Relaxed structures: Ge2Si

One point defect at a time was put into Ge2Si: Si vacancy (site 1 of 4); Si vacancy (site 4 of 4); O interstitial. The perfect cell has 24 atoms. Its lattice was held, and the atoms relaxed.

Ge2Si (Pm), relaxed in PBE (GPAW):
{"group": "Pm", "cell": {"a": 5.644, "b": 4.009, "c": 12.023, "beta": 90.02}, "sites": [["Ge", "1a", 0.0006, 0, 0.6629], ["Ge", "1a", 0.2447, 0, 0.8363], ["Ge", "1a", 0.256, 0, 0.1682], ["Ge", "1b", 0.4891, 0.5, 0.4963], ["Ge", "1b", 0.5009, 0.5, 0.8361], ["Ge", "1b", 0.7445, 0.5, 0.6646], ["Ge", "1b", 0.756, 0.5, 0.3311], ["Ge", "1b", 0.7567, 0.5, 0.0046], ["Si", "1a", 0.0021, 0, 0.0036], ["Si", "1a", 0.0027, 0, 0.3335], ["Si", "1a", 0.2438, 0, 0.4954], ["Si", "1b", 0.5029, 0.5, 0.1676]]}

A neutral Si vacancy (site 1 of 4) in Ge2Si (Pm), 24-atom cell, relaxed in PBE (GPAW):
23
Lattice="-5.6438 4.0086 0.001 5.6438 4.0086 -0.001 0.002 -4.0086 -12.0228" pbc="T T T"
Si -0.06 0 -11.978
Ge 1.309 -2.002 -11.871
Ge 1.309 2.002 -11.871
Ge 5.366 0 -11.444
Ge -1.482 0 -9.982
Ge 3.002 1.751 -10.017
Ge -2.642 2.257 -10.016
Ge -0.061 4.009 -8.233
Ge -4.199 2.035 -8.039
Ge 1.445 1.973 -8.04
Ge -0.05 0 -7.903
Si -1.411 4.009 -6.057
Si -1.435 0 -5.854
Ge -2.844 2.002 -5.925
Ge 2.799 2.007 -5.926
Si -0.113 4.009 -4.008
Ge -4.347 2.009 -3.899
Ge 1.297 1.999 -3.9
Si -0.132 0 -3.833
Ge -1.518 4.009 -1.957
Si -2.965 2.03 -1.88
Si 2.679 1.979 -1.881
Ge 4.088 4.009 -1.745

A neutral Si vacancy (site 4 of 4) in Ge2Si (Pm), 24-atom cell, spin-polarized, relaxed in PBE (GPAW):
23
Lattice="-5.6438 4.0086 0.001 5.6438 4.0086 -0.001 0.002 -4.0086 -12.0228" pbc="T T T"
Ge 2.826 2.004 -10.332
Ge -1.334 0.019 -10.102
Ge 4.309 -0.019 -10.103
Ge -2.839 2.004 -10.013
Ge 1.499 2.004 -8.126
Ge 0.002 0.004 -7.966
Ge 0.002 4.005 -7.966
Ge -4.152 2.004 -7.854
Ge 2.878 2.004 -6
Si -1.336 -0.018 -5.901
Si -1.336 4.026 -5.901
Ge -2.746 2.004 -5.695
Ge 1.36 2.004 -3.973
Si -0.027 -0.004 -3.905
Si -0.027 4.013 -3.905
Ge -4.218 2.004 -3.501
Si 2.828 2.004 -2.015
Ge -1.599 3.868 -2.023
Ge 4.045 4.149 -2.024
Ge 1.419 6.013 -0.55
Si -0.026 -0.004 -0.148
Ge 1.355 2.004 -0.062
Si -0.026 4.013 -0.148

A neutral O interstitial in Ge2Si (Pm), 24-atom cell, relaxed in PBE (GPAW):
25
Lattice="-5.6438 4.0086 0.001 5.6438 4.0086 -0.001 0.002 -4.0086 -12.0228" pbc="T T T"
Si -5.607 0 -11.978
Ge -1.503 0 -10.256
Ge -2.88 2.037 -10.077
Ge 2.764 1.972 -10.078
Ge 4.242 0.001 -10.036
Ge -0.182 0 -8.227
Ge 1.31 1.951 -8.061
Ge -4.331 2.059 -8.058
Ge -0.044 4.01 -7.982
Si -1.684 0 -6.352
Ge 2.744 1.94 -6.054
Ge -2.896 2.07 -6.051
Si -1.414 4.011 -5.99
O -0.566 -0.011 -5.145
Si -0.038 4.01 -4.045
Ge -4.189 1.935 -3.922
Ge 1.451 2.074 -3.925
Si 0.234 -0.001 -3.71
Ge -1.465 4.009 -2.087
Si -2.774 1.959 -1.984
Si 2.867 2.05 -1.987
Ge 4.286 4.008 -1.893
Ge 1.361 2.032 -0.079
Si -0.045 4.009 -0.147
Ge 1.362 5.986 -0.079
